Tetragonal Ti2ZrVGe2 from first principles

Ti2ZrVGe2 was modelled from TiVGe (P4/nmm) by replacing 50% of the V by Zr in an ordered pattern.

Method
Structure relaxed by r2SCAN in our DFT code. Relaxed separately: the hybrid HSE06 (our DFT code), PBEsol (our DFT code) and the machine-learned potential PET-OMat-S.

Computing times, on virtual CPUs of a shared Intel Xeon server
Method | k-points | One run
r2SCAN (our DFT code) | 9×9×5 | 74 s on 1 CPU
r2SCAN (VASP) | 9×9×5 | not given
PBEsol (our DFT code) | 9×9×5 | 36 s on 1 CPU
r2SCAN+rVV10 (VASP) | 9×9×5 | not given
HSEsol (our DFT code) | 7×7×4 | 1.8 min on 2 CPUs
HSE06 (our DFT code) | 7×7×4 | 94 s on 2 CPUs
PET-OMat-S | n/a | under 1 s on 1 CPU
PBEsol+DMFT (w2dynamics) | 12×12×6 | not given
One run is the wall time to compute the 6-atom cell from scratch, at fixed geometry with those k-points, plus any analysis of its bands, orbitals and charges, which differs between methods. DMFT's k-points and times are for primitive cells, which can have fewer atoms, and one run covers its bands and all the iterations of its loop.

HSE06 tends to make a metal's bands too wide and its moments too large, so a GGA is often nearer to measurement. The density of states is a broadened average over interpolated bands, and can be 20% or more from the value at the Fermi level itself. The k-mesh alone can make changes of about 3% in the density of states, so its trend here is hardly resolved.

Structure
The crystal is tetragonal (P-4m2). Its primitive cell in JSON:
{"lattice_angstrom": [[-3.7234, 0.0, 0.0], [0.0, -3.7234, 0.0], [0.0, 0.0, 7.2639]], "species": ["Ti", "Ti", "Zr", "V", "Ge", "Ge"], "fractional": [[0.0, 0.5, 0.3609], [0.5, 0.0, 0.6391], [0.0, 0.0, 0.0], [0.5, 0.5, 0.0], [0.0, 0.5, 0.7214], [0.5, 0.0, 0.2786]]}

Properties
Property | r2SCAN | HSE06 | PBEsol | PET-OMat-S
Formation energy (eV/atom) | −0.524 | −0.535 | −0.538 | −0.484
Volume per atom (Å³) | 16.78 | 16.73 | 16.32 | 16.92
Bulk modulus (GPa) | n/a | 138 | 137 | 122
Density of states at E_F (states/eV per atom) | 0.86 | 0.60 | 0.87 | n/a
Shear modulus (GPa) | n/a | n/a | 44 | 32
Highest phonon at Γ (cm⁻¹) | 329 | 343 | 321 | 318

It has no band gap in r2SCAN, and the states at the Fermi level are mainly Ti d and V d. It has none in HSEsol or HSE06 either. Dynamical mean-field theory (PBEsol+DMFT in w2dynamics; U = 3.7 eV and J = 0.57 eV on Ti d; U = 4.9 eV and J = 0.64 eV on V d) describes the paramagnet at 600 K. Such results depend on U and J. The paramagnet is a Fermi liquid. It has a mass enhancement of 1.3 and no large unscreened d moment.

Stability
At 0 K, r2SCAN finds no imaginary vibration at the zone centre.